Computed properties of Fe7Co (P-6m2)

The starting structure is that of Fe (P6_3/mmc), with 1/8 of the Fe replaced by Co in one ordered arrangement.

VASP relaxed the cell in PBEsol, with PBE PAW potentials (Fe, Co), a 500 eV cutoff, Gaussian smearing of 0.1 eV. That geometry also served for r2SCAN+rVV10 (VASP). A copy was also relaxed with the machine-learned potential MACE-MPA-0.

Computing times, on virtual CPUs of a shared Intel Xeon server
Method | k-points | One run
PBEsol (VASP) | 17×17×3 | 3 min on 6 CPUs
r2SCAN+rVV10 (VASP) | 17×17×3 | 18 min on 4 CPUs
MACE-MPA-0 | n/a | under 1 s on 1 CPU
One run is the wall time to compute the 8-atom cell from scratch, at fixed geometry with those k-points, plus any analysis of its bands, orbitals and charges, which differs between methods.

The density of states is a broadened average over interpolated bands, and can be 20% or more from the value at the Fermi level itself. The spins were started parallel, and another order may lie lower.

The crystal is hexagonal (P-6m2). Its primitive cell in fractional coordinates:
a, b, c = 2.428, 2.428, 15.376 Å; α, β, γ = 90°, 90°, 120°
Fe 0 0 0.7503
Fe 0.3333 0.6667 0.875
Fe 0 0 0
Fe 0.3333 0.6667 0.125
Fe 0 0 0.2497
Fe 0.3333 0.6667 0.3732
Fe 0.3333 0.6667 0.6268
Co 0 0 0.5

Formation energy (eV/atom): PBEsol gives 0.005, MACE-MPA-0 gives 0.132
Spin moment per atom (μB): PBEsol gives 0.12, r2SCAN+rVV10 gives 2.45
Volume per atom (Å³): PBEsol gives 9.81, MACE-MPA-0 gives 11.07
Bulk modulus (GPa): MACE-MPA-0 gives 34
Density of states at E_F (states/eV per atom): PBEsol gives 1.29, r2SCAN+rVV10 gives 1.03

It has no band gap in PBEsol, and the states at the Fermi level are mainly Fe d. The force field MEAM disagrees on the bulk modulus, giving 181 GPa.

At 0 K, MACE-MPA-0 finds no imaginary vibration at the zone centre.